BaEu3F4Cl4 (P4mm)

The starting structure is that of Ba3SrF4Cl4 (P4mm), with Ba replaced by Eu, and Sr replaced by Ba.

VASP relaxed the atoms and the lattice in PBE+U, with PBE PAW potentials (F, Cl, Ba_sv_GW, Eu), a 520 eV cutoff, Gaussian smearing of 0.05 eV, U = 6 eV on Eu f and 6×6×2 k-points along the computed cell's own vectors. The spins are collinear and spin–orbit coupling is left out, so no moment has an orbital part. An atom's moment is the part within a sphere round it, so the atoms' moments needn't add up to the cell's. In a test, a search of spin orders like the one below ended with antiparallel spins for three in four known antiferromagnets, and with parallel ones for seven in eight ferromagnets.

Computing times, on virtual CPUs of a shared Intel Xeon server
Method | k-points | Work | Runs | Total CPU time
PBE+U (VASP) | 6×6×2 | 1 cell of 12 atoms, relaxed | 6 | 17 h
A total includes any relaxation, mostly from another method's geometry, and further runs for band edges, spin states, other properties or references, whose cells and meshes can differ.

The PBE+U formation energy is against the pure elements, each relaxed by the same method. It includes the fitted corrections of Wang et al. (2021) that the Materials Project uses: −0.462 eV for each F and −0.614 eV for each Cl. In a test on known compounds, such values lay typically 0.05 eV per atom from measured enthalpies, and over 0.18 in one case of ten. It doesn't show whether the crystal is stable against other compounds.

Net spin moment of the 12-atom cell: PBE+U gives 21.00 μB
Formation energy: PBE+U gives −3.567 eV/atom
Volume: PBE+U gives 21.30 Å³ per atom

In PBE+U the state given has parallel spins, and a gap at the computed k-points. Its spins started with sizes of 7 μB on Eu. The crystal was first relaxed from a start with parallel spins, and two other patterns of signs were then tried at that geometry. The first state is the one given. The nearest other had antiparallel spins that cancel, and lay within 1 meV per atom of Eu of it, above or below. So small a difference leaves the true order open. The relaxation kept the symmetry of the atoms and their starting spins. Any distortions of under 0.02 Å were then averaged out.

The crystal is tetragonal (P4mm). Its 12-atom cell in extended XYZ format, in Å:
12
Lattice="4.2353 0 0 0 4.2353 0 0 0 14.2508" pbc="T T T"
F 2.118 0 14.198
F 2.118 0 7.25
F 0 2.118 14.198
F 0 2.118 7.25
Cl 2.118 2.118 2.408
Cl 2.118 2.118 9.736
Cl 0 0 4.495
Cl 0 0 11.732
Ba 2.118 2.118 5.672
Eu 2.118 2.118 12.789
Eu 0 0 1.355
Eu 0 0 8.672

Spin moments in μB, in the same order of atoms:
PBE+U: −0.02 −0.01 −0.02 −0.01 −0.02 −0.02 0.00 −0.02 0.00 6.74 6.74 6.74